Relaxed structures: Pd5Ge2Si3

Hydrostatic pressure was applied to Pd5Ge2Si3. The atoms and the lattice relaxed at each pressure.

Pd5Ge2Si3 (C2/m), at 2 GPa, relaxed in PBEsol:
{"group": "C2/m", "cell": {"a": 12.817, "b": 3.861, "c": 6.704, "beta": 113.48}, "sites": [["Ge", "4i", 0.2137, 0, 0.6161], ["Pd", "2b", 0, 0.5, 0], ["Pd", "4i", 0.0125, 0, 0.302], ["Pd", "4i", 0.1742, 0.5, 0.8537], ["Si", "2d", 0, 0.5, 0.5], ["Si", "4i", 0.1323, 0, 0.0887]]}

Pd5Ge2Si3 (C2/m), at 4 GPa, relaxed in PBEsol:
{"group": "C2/m", "cell": {"a": 12.788, "b": 3.848, "c": 6.671, "beta": 113.83}, "sites": [["Ge", "4i", 0.215, 0, 0.6169], ["Pd", "2b", 0, 0.5, 0], ["Pd", "4i", 0.0128, 0, 0.3023], ["Pd", "4i", 0.1737, 0.5, 0.8538], ["Si", "2d", 0, 0.5, 0.5], ["Si", "4i", 0.1329, 0, 0.0907]]}

Pd5Ge2Si3 (C2/m), at 6 GPa, relaxed in PBEsol:
{"group": "C2/m", "cell": {"a": 12.764, "b": 3.836, "c": 6.638, "beta": 114.16}, "sites": [["Ge", "4i", 0.216, 0, 0.6175], ["Pd", "2b", 0, 0.5, 0], ["Pd", "4i", 0.0129, 0, 0.3024], ["Pd", "4i", 0.1735, 0.5, 0.8541], ["Si", "2d", 0, 0.5, 0.5], ["Si", "4i", 0.1335, 0, 0.0931]]}
